Relaxed structures: TaRu6Al5

In TaRu6Al5, one Ru atom in 18 (next to 7 Al, 6 Ru and 1 Ta) was replaced by Ni or Au. All runs used one cell of 36 atoms, in which the atoms and the lattice relaxed.

TaRu6Al5 (C2/m), relaxed in r2SCAN:
{"group": "C2/m", "cell": {"a": 4.268, "b": 12.747, "c": 6.039, "beta": 90.02}, "sites": [["Al", "2c", 0, 0, 0.5], ["Al", "4g", 0, 0.3334, 0], ["Al", "4h", 0, 0.3346, 0.5], ["Ru", "4i", 0, 0.5, 0.2556], ["Ru", "8j", 0, 0.1689, 0.2525], ["Ta", "2a", 0, 0, 0]]}

TaRu6Al5 (started in C2/m), relaxed in PBEsol:
{"group": "Cmmm", "cell": {"a": 4.256, "b": 12.714, "c": 6.023}, "sites": [["Al", "2d", 0, 0, 0.5], ["Al", "4i", 0, 0.3336, 0], ["Al", "4j", 0, 0.3344, 0.5], ["Ru", "4l", 0, 0.5, 0.2558], ["Ru", "8n", 0, 0.1689, 0.2524], ["Ta", "2a", 0, 0, 0]]}

Ni substituting for Ru (next to 7 Al, 6 Ru and 1 Ta) in TaRu6Al5 (C2/m), 1 in 18, relaxed in r2SCAN:
36
Lattice="-4.2623 0.0004 6.0289 2.1304 -6.3613 6.028 2.1307 6.3624 6.029" pbc="T T T"
Al 0.002 0.001 3.01
Ru -0.004 -2.153 4.507
Ru -2.134 0.006 4.481
Ru 0 2.151 4.506
Al 0.008 -4.237 6.023
Al -2.129 -2.114 6.035
Al 2.123 -2.123 6.028
Ta -0.007 0.004 6.024
Al -2.129 2.123 6.033
Al 2.119 2.122 6.037
Al 0.005 4.237 6.038
Ru 2.125 -4.214 7.541
Ru -0.021 -2.16 7.554
Ru -2.132 -0.004 7.569
Ru 2.148 0.021 7.567
Ru 0.004 2.145 7.565
Ru 2.152 4.203 7.554
Al 0.012 -4.255 9.04
Al -2.134 -2.101 9.039
Al 2.131 -2.102 9.038
Al -0.001 0.003 9.044
Al -2.135 2.102 9.04
Al 0.001 4.261 9.04
Al 2.12 2.106 9.051
Ru -2.127 -4.213 10.494
Ru -0.003 -2.144 10.535
Ru -2.13 0.004 10.523
Ru 2.133 0.005 10.517
Ru -2.126 4.205 10.542
Ru -0.006 2.153 10.576
Ta -2.126 -6.359 12.047
Ta -0.001 -0.02 12.046
Ru -0.002 -2.144 13.58
Ru 2.113 0.022 13.592
Ni 0 2.143 13.589
Al -0.002 -0.013 15.07

Ni substituting for Ru (next to 7 Al, 6 Ru and 1 Ta) in TaRu6Al5 (C2/m), 1 in 18, relaxed in PBEsol:
36
Lattice="-4.2502 0.0005 6.014 2.1236 -6.3447 6.0124 2.1241 6.3462 6.0139" pbc="T T T"
Al 0.001 -0.001 3.004
Ru -0.004 -2.149 4.496
Ru -2.13 0.006 4.468
Ru -0.001 2.145 4.494
Al 0.003 -4.229 6.012
Al -2.123 -2.109 6.021
Al 2.117 -2.114 6.013
Ta -0.007 0.003 6.008
Al -2.123 2.115 6.018
Al 2.117 2.114 6.02
Al 0.004 4.231 6.02
Ru 2.118 -4.202 7.525
Ru -0.018 -2.152 7.535
Ru 2.14 0.019 7.549
Ru 0.005 2.141 7.541
Ru 2.141 4.194 7.533
Ru -2.126 -0.005 7.553
Al 0.005 -4.241 9.016
Al -2.129 -2.102 9.015
Al 2.125 -2.098 9.017
Al -0.001 0.004 9.021
Al -2.128 2.1 9.017
Al 2.119 2.104 9.025
Al 0 4.247 9.018
Ru -2.123 -4.201 10.477
Ru -0.005 -2.139 10.508
Ru -2.124 0.004 10.493
Ru 2.126 0.007 10.489
Ru -0.005 2.148 10.543
Ru -2.119 4.196 10.516
Ta -2.121 -6.342 12.018
Ta -0.001 -0.015 12.017
Ru -0.003 -2.138 13.545
Ru 2.107 0.02 13.561
Ni -0.002 2.138 13.553
Al -0.004 -0.007 15.031

Au substituting for Ru (next to 7 Al, 6 Ru and 1 Ta) in TaRu6Al5 (C2/m), 1 in 18, relaxed in r2SCAN:
36
Lattice="-4.2778 0.0045 6.0504 2.1383 -6.3879 6.0453 2.1382 6.3966 6.0546" pbc="T T T"
Al 0.003 0.009 3.02
Ru -0.005 -2.147 4.521
Ru -2.139 0.017 4.49
Ru 0.003 2.163 4.527
Al 0.073 -4.252 5.989
Al -2.137 -2.052 5.999
Al 2.122 -2.135 6.046
Al -2.135 2.132 6.048
Al 2.062 2.138 6.033
Ta -0.007 0.011 6.053
Al 0.014 4.254 6.066
Ru 2.143 -4.23 7.554
Ru -0.02 -2.157 7.58
Ru -2.141 0.01 7.591
Ru 2.154 0.023 7.596
Ru -0.006 2.16 7.598
Ru 2.158 4.238 7.588
Al 0.094 -4.276 9.096
Al 2.141 -2.112 9.062
Al -2.145 -2.026 9.123
Al -0.005 0.013 9.073
Al -2.144 2.116 9.077
Al 2.046 2.122 9.138
Al 0.001 4.285 9.078
Ru -2.122 -4.232 10.516
Ru 0 -2.158 10.564
Ru -2.141 0.026 10.574
Ru 2.14 0.001 10.553
Ru -0.022 2.165 10.634
Ru -2.136 4.225 10.588
Ta -2.134 -6.381 12.086
Ta 0.001 -0.084 12.05
Ru -0.001 -2.159 13.621
Ru 2.124 0.026 13.635
Au -0.001 2.186 13.652
Al 0 -0.085 15.156

Au substituting for Ru (next to 7 Al, 6 Ru and 1 Ta) in TaRu6Al5 (C2/m), 1 in 18, relaxed in PBEsol:
36
Lattice="-4.2653 0.0047 6.0349 2.1317 -6.3706 6.0291 2.1312 6.3796 6.0389" pbc="T T T"
Al 0.003 0.007 3.013
Ru -0.006 -2.142 4.51
Ru -2.134 0.018 4.476
Ru 0.003 2.158 4.515
Al 0.069 -4.244 5.977
Al 2.116 -2.125 6.031
Al -2.131 -2.046 5.987
Ta -0.007 0.01 6.037
Al -2.13 2.123 6.034
Al 2.06 2.129 6.018
Al 0.013 4.248 6.049
Ru 2.136 -4.218 7.536
Ru -0.018 -2.15 7.56
Ru -2.135 0.009 7.574
Ru 2.147 0.023 7.576
Ru -0.006 2.155 7.574
Ru 2.149 4.226 7.567
Al 2.135 -2.107 9.039
Al -0.004 0.013 9.049
Al 0.087 -4.261 9.071
Al -2.14 -2.027 9.098
Al -2.137 2.113 9.052
Al 2.044 2.12 9.111
Al 0 4.271 9.054
Ru -2.117 -4.219 10.494
Ru 0 -2.154 10.536
Ru -2.135 0.026 10.544
Ru 2.134 0.002 10.524
Ru -0.022 2.161 10.603
Ru -2.13 4.214 10.561
Ta 0 -0.082 12.02
Ta -2.128 -6.363 12.056
Ru -0.002 -2.153 13.584
Ru 2.117 0.026 13.602
Au -0.002 2.181 13.615
Al -0.002 -0.079 15.115
